Relaxed structures: CuSbS2

In CuSbS2 at 3 GPa, every Cu atom was replaced by Li, Ag or Au. Each began in the structure of CuSbS2, and the atoms and the lattice relaxed at 3 GPa within its symmetry.

LiSbS2 (Pnma), at 3 GPa, relaxed in HSE06 (VASP):
{"group": "Pnma", "cell": {"a": 5.771, "b": 3.8, "c": 14.915}, "sites": [["Li", "4c", 0.228, 0.25, 0.8236], ["S", "4c", 0.1335, 0.75, 0.9142], ["S", "4c", 0.1465, 0.25, 0.6673], ["Sb", "4c", 0.2226, 0.75, 0.5578]]}

LiSbS2 (Pnma), at 3 GPa, relaxed in PBEsol (VASP):
{"group": "Pnma", "cell": {"a": 5.646, "b": 3.796, "c": 14.902}, "sites": [["Li", "4c", 0.2157, 0.25, 0.823], ["S", "4c", 0.1407, 0.75, 0.9165], ["S", "4c", 0.1467, 0.25, 0.6665], ["Sb", "4c", 0.2153, 0.75, 0.5544]]}

LiSbS2 (Pnma), at 3 GPa, relaxed in r2SCAN (VASP):
{"group": "Pnma", "cell": {"a": 5.829, "b": 3.814, "c": 14.899}, "sites": [["Li", "4c", 0.2297, 0.25, 0.8236], ["S", "4c", 0.1335, 0.75, 0.9132], ["S", "4c", 0.1455, 0.25, 0.6679], ["Sb", "4c", 0.225, 0.75, 0.5578]]}

AgSbS2 (Pnma), at 3 GPa, relaxed in HSE06 (VASP):
{"group": "Pnma", "cell": {"a": 6.062, "b": 3.806, "c": 15.419}, "sites": [["Ag", "4c", 0.2455, 0.75, 0.3196], ["S", "4c", 0.128, 0.75, 0.9206], ["S", "4c", 0.1714, 0.25, 0.6618], ["Sb", "4c", 0.2329, 0.75, 0.5537]]}

AgSbS2 (Pnma), at 3 GPa, relaxed in PBEsol (VASP):
{"group": "Pnma", "cell": {"a": 5.971, "b": 3.782, "c": 15.116}, "sites": [["Ag", "4c", 0.2444, 0.75, 0.3216], ["S", "4c", 0.1321, 0.75, 0.9197], ["S", "4c", 0.1701, 0.25, 0.6644], ["Sb", "4c", 0.2244, 0.75, 0.5511]]}

AgSbS2 (Pnma), at 3 GPa, relaxed in r2SCAN (VASP):
{"group": "Pnma", "cell": {"a": 6.075, "b": 3.809, "c": 15.414}, "sites": [["Ag", "4c", 0.244, 0.75, 0.3194], ["S", "4c", 0.1303, 0.75, 0.9192], ["S", "4c", 0.1708, 0.25, 0.6631], ["Sb", "4c", 0.2333, 0.75, 0.5538]]}

AuSbS2 (Pnma), at 3 GPa, relaxed in HSE06 (VASP):
{"group": "Pnma", "cell": {"a": 6.182, "b": 3.777, "c": 15.162}, "sites": [["Au", "4c", 0.1949, 0.75, 0.3344], ["S", "4c", 0.1362, 0.75, 0.9217], ["S", "4c", 0.1937, 0.25, 0.675], ["Sb", "4c", 0.2425, 0.75, 0.5622]]}

AuSbS2 (Pnma), at 3 GPa, relaxed in PBEsol (VASP):
{"group": "Pnma", "cell": {"a": 6.063, "b": 3.769, "c": 14.971}, "sites": [["Au", "4c", 0.1919, 0.75, 0.338], ["S", "4c", 0.144, 0.75, 0.924], ["S", "4c", 0.2013, 0.25, 0.6793], ["Sb", "4c", 0.2333, 0.75, 0.5615]]}

AuSbS2 (Pnma), at 3 GPa, relaxed in r2SCAN (VASP):
{"group": "Pnma", "cell": {"a": 6.215, "b": 3.779, "c": 15.188}, "sites": [["Au", "4c", 0.1885, 0.75, 0.3345], ["S", "4c", 0.1381, 0.75, 0.9202], ["S", "4c", 0.1958, 0.25, 0.6764], ["Sb", "4c", 0.2438, 0.75, 0.562]]}
